Relaxed structures: Pt3Mn

In Pt3Mn, the spins of the Mn atoms were started parallel, alternating in sign from one plane of Mn to the next, or absent. The atoms, the lattice and the sizes of the moments relaxed in each state.

Pt3Mn (Pm-3m), spins ferromagnetic, relaxed in PBE:
{"group": "Pm-3m", "cell": {"a": 3.928}, "sites": [["Mn", "1a", 0, 0, 0], ["Pt", "3c", 0, 0.5, 0.5]]}

Pt3Mn (started in Pm-3m), spins alternating (001) planes, relaxed in PBE:
{"group": "P4/mmm", "cell": {"a": 3.923, "c": 3.938}, "sites": [["Mn", "1a", 0, 0, 0], ["Pt", "1c", 0.5, 0.5, 0], ["Pt", "2e", 0, 0.5, 0.5]]}

Pt3Mn (started in Pm-3m), spins alternating (110) planes, relaxed in PBE:
{"group": "P4/mmm", "cell": {"a": 3.928, "c": 3.925}, "sites": [["Mn", "1a", 0, 0, 0], ["Pt", "1c", 0.5, 0.5, 0], ["Pt", "2e", 0, 0.5, 0.5]]}

Pt3Mn (Pm-3m), spins alternating (111) planes, relaxed in PBE:
{"group": "Pm-3m", "cell": {"a": 3.931}, "sites": [["Mn", "1a", 0, 0, 0], ["Pt", "3c", 0, 0.5, 0.5]]}

Pt3Mn (Pm-3m), no spin, relaxed in PBE:
{"group": "Pm-3m", "cell": {"a": 3.869}, "sites": [["Mn", "1a", 0, 0, 0], ["Pt", "3c", 0, 0.5, 0.5]]}
